Relaxed structures: CsSnIBr2

A uniaxial stress strained CsSnIBr2 along [110]. Positive strain is tensile. The atoms and the rest of the lattice relaxed, so that the only stress is the imposed one.

CsSnIBr2 (P4/mmm), unstable to distortion according to a learned potential, relaxed in PBE (VASP):
{"group": "P4/mmm", "cell": {"a": 5.9, "c": 6.324}, "sites": [["Br", "2f", 0, 0.5, 0], ["Cs", "1d", 0.5, 0.5, 0.5], ["I", "1b", 0, 0, 0.5], ["Sn", "1a", 0, 0, 0]]}

CsSnIBr2 (P4/mmm), unstable to distortion according to a learned potential, relaxed in LDA (CP2K):
{"group": "P4/mmm", "cell": {"a": 5.705, "c": 6.102}, "sites": [["Br", "2f", 0, 0.5, 0], ["Cs", "1d", 0.5, 0.5, 0.5], ["I", "1b", 0, 0, 0.5], ["Sn", "1a", 0, 0, 0]]}

CsSnIBr2 (P4/mmm), -2% uniaxial strain along [110], relaxed in r2SCAN (VASP):
{"group": "Cmmm", "cell": {"a": 8.102, "b": 8.367, "c": 6.265}, "sites": [["Br", "4e", 0.25, 0.25, 0], ["Cs", "2c", 0, 0.5, 0.5], ["I", "2d", 0, 0, 0.5], ["Sn", "2a", 0, 0, 0]]}

CsSnIBr2 (P4/mmm), -2% uniaxial strain along [110], relaxed in PBEsol (GPAW):
{"group": "Cmmm", "cell": {"a": 8.007, "b": 8.268, "c": 6.19}, "sites": [["Br", "4e", 0.25, 0.25, 0], ["Cs", "2c", 0, 0.5, 0.5], ["I", "2d", 0, 0, 0.5], ["Sn", "2a", 0, 0, 0]]}

CsSnIBr2 (P4/mmm), -2% uniaxial strain along [110], relaxed in PBE (VASP):
{"group": "Cmmm", "cell": {"a": 8.177, "b": 8.444, "c": 6.331}, "sites": [["Br", "4e", 0.25, 0.25, 0], ["Cs", "2c", 0, 0.5, 0.5], ["I", "2d", 0, 0, 0.5], ["Sn", "2a", 0, 0, 0]]}

CsSnIBr2 (P4/mmm), -2% uniaxial strain along [110], relaxed in LDA (CP2K):
{"group": "Cmmm", "cell": {"a": 7.907, "b": 8.171, "c": 6.106}, "sites": [["Br", "4e", 0.25, 0.25, 0], ["Cs", "2c", 0, 0.5, 0.5], ["I", "2d", 0, 0, 0.5], ["Sn", "2a", 0, 0, 0]]}

CsSnIBr2 (P4/mmm), -1% uniaxial strain along [110], relaxed in r2SCAN (VASP):
{"group": "Cmmm", "cell": {"a": 8.185, "b": 8.316, "c": 6.262}, "sites": [["Br", "4e", 0.25, 0.25, 0], ["Cs", "2c", 0, 0.5, 0.5], ["I", "2d", 0, 0, 0.5], ["Sn", "2a", 0, 0, 0]]}

CsSnIBr2 (P4/mmm), -1% uniaxial strain along [110], relaxed in PBEsol (GPAW):
{"group": "Cmmm", "cell": {"a": 8.089, "b": 8.221, "c": 6.188}, "sites": [["Br", "4e", 0.25, 0.25, 0], ["Cs", "2c", 0, 0.5, 0.5], ["I", "2d", 0, 0, 0.5], ["Sn", "2a", 0, 0, 0]]}

CsSnIBr2 (P4/mmm), -1% uniaxial strain along [110], relaxed in PBE (VASP):
{"group": "Cmmm", "cell": {"a": 8.26, "b": 8.393, "c": 6.327}, "sites": [["Br", "4e", 0.25, 0.25, 0], ["Cs", "2c", 0, 0.5, 0.5], ["I", "2d", 0, 0, 0.5], ["Sn", "2a", 0, 0, 0]]}

CsSnIBr2 (P4/mmm), -1% uniaxial strain along [110], relaxed in LDA (CP2K):
{"group": "Cmmm", "cell": {"a": 7.988, "b": 8.118, "c": 6.104}, "sites": [["Br", "4e", 0.25, 0.25, 0], ["Cs", "2c", 0, 0.5, 0.5], ["I", "2d", 0, 0, 0.5], ["Sn", "2a", 0, 0, 0]]}

CsSnIBr2 (P4/mmm), +1% uniaxial strain along [110], relaxed in r2SCAN (VASP):
{"group": "Cmmm", "cell": {"a": 8.221, "b": 8.35, "c": 6.255}, "sites": [["Br", "4e", 0.25, 0.25, 0], ["Cs", "2c", 0, 0.5, 0.5], ["I", "2d", 0, 0, 0.5], ["Sn", "2a", 0, 0, 0]]}

CsSnIBr2 (P4/mmm), +1% uniaxial strain along [110], relaxed in PBEsol (GPAW):
{"group": "Cmmm", "cell": {"a": 8.119, "b": 8.252, "c": 6.182}, "sites": [["Br", "4e", 0.25, 0.25, 0], ["Cs", "2c", 0, 0.5, 0.5], ["I", "2d", 0, 0, 0.5], ["Sn", "2a", 0, 0, 0]]}

CsSnIBr2 (P4/mmm), +1% uniaxial strain along [110], relaxed in PBE (VASP):
{"group": "Cmmm", "cell": {"a": 8.295, "b": 8.427, "c": 6.32}, "sites": [["Br", "4e", 0.25, 0.25, 0], ["Cs", "2c", 0, 0.5, 0.5], ["I", "2d", 0, 0, 0.5], ["Sn", "2a", 0, 0, 0]]}

CsSnIBr2 (P4/mmm), +1% uniaxial strain along [110], relaxed in LDA (CP2K):
{"group": "Cmmm", "cell": {"a": 8.026, "b": 8.149, "c": 6.099}, "sites": [["Br", "4e", 0.25, 0.25, 0], ["Cs", "2c", 0, 0.5, 0.5], ["I", "2d", 0, 0, 0.5], ["Sn", "2a", 0, 0, 0]]}

CsSnIBr2 (P4/mmm), +2% uniaxial strain along [110], relaxed in r2SCAN (VASP):
{"group": "Cmmm", "cell": {"a": 8.176, "b": 8.433, "c": 6.252}, "sites": [["Br", "4e", 0.25, 0.25, 0], ["Cs", "2c", 0, 0.5, 0.5], ["I", "2d", 0, 0, 0.5], ["Sn", "2a", 0, 0, 0]]}

CsSnIBr2 (P4/mmm), +2% uniaxial strain along [110], relaxed in PBEsol (GPAW):
{"group": "Cmmm", "cell": {"a": 8.069, "b": 8.334, "c": 6.18}, "sites": [["Br", "4e", 0.25, 0.25, 0], ["Cs", "2c", 0, 0.5, 0.5], ["I", "2d", 0, 0, 0.5], ["Sn", "2a", 0, 0, 0]]}

CsSnIBr2 (P4/mmm), +2% uniaxial strain along [110], relaxed in PBE (VASP):
{"group": "Cmmm", "cell": {"a": 8.248, "b": 8.51, "c": 6.316}, "sites": [["Br", "4e", 0.25, 0.25, 0], ["Cs", "2c", 0, 0.5, 0.5], ["I", "2d", 0, 0, 0.5], ["Sn", "2a", 0, 0, 0]]}

CsSnIBr2 (P4/mmm), +2% uniaxial strain along [110], relaxed in LDA (CP2K):
{"group": "Cmmm", "cell": {"a": 7.99, "b": 8.23, "c": 6.097}, "sites": [["Br", "4e", 0.25, 0.25, 0], ["Cs", "2c", 0, 0.5, 0.5], ["I", "2d", 0, 0, 0.5], ["Sn", "2a", 0, 0, 0]]}

CsSnIBr2 (P4/mmm), +2% uniaxial strain along [110], other dimensions held, relaxed in r2SCAN (VASP):
{"group": "Cmmm", "cell": {"a": 8.268, "b": 8.433, "c": 6.258}, "sites": [["Br", "4e", 0.25, 0.25, 0], ["Cs", "2c", 0, 0.5, 0.5], ["I", "2d", 0, 0, 0.5], ["Sn", "2a", 0, 0, 0]]}

CsSnIBr2 (P4/mmm), +2% uniaxial strain along [110], other dimensions held, relaxed in PBEsol (GPAW):
{"group": "Cmmm", "cell": {"a": 8.17, "b": 8.334, "c": 6.185}, "sites": [["Br", "4e", 0.25, 0.25, 0], ["Cs", "2c", 0, 0.5, 0.5], ["I", "2d", 0, 0, 0.5], ["Sn", "2a", 0, 0, 0]]}

CsSnIBr2 (P4/mmm), +2% uniaxial strain along [110], other dimensions held, relaxed in PBE (VASP):
{"group": "Cmmm", "cell": {"a": 8.344, "b": 8.51, "c": 6.324}, "sites": [["Br", "4e", 0.25, 0.25, 0], ["Cs", "2c", 0, 0.5, 0.5], ["I", "2d", 0, 0, 0.5], ["Sn", "2a", 0, 0, 0]]}

CsSnIBr2 (P4/mmm), +2% uniaxial strain along [110], other dimensions held, relaxed in LDA (CP2K):
{"group": "Cmmm", "cell": {"a": 8.068, "b": 8.23, "c": 6.102}, "sites": [["Br", "4e", 0.25, 0.25, 0], ["Cs", "2c", 0, 0.5, 0.5], ["I", "2d", 0, 0, 0.5], ["Sn", "2a", 0, 0, 0]]}
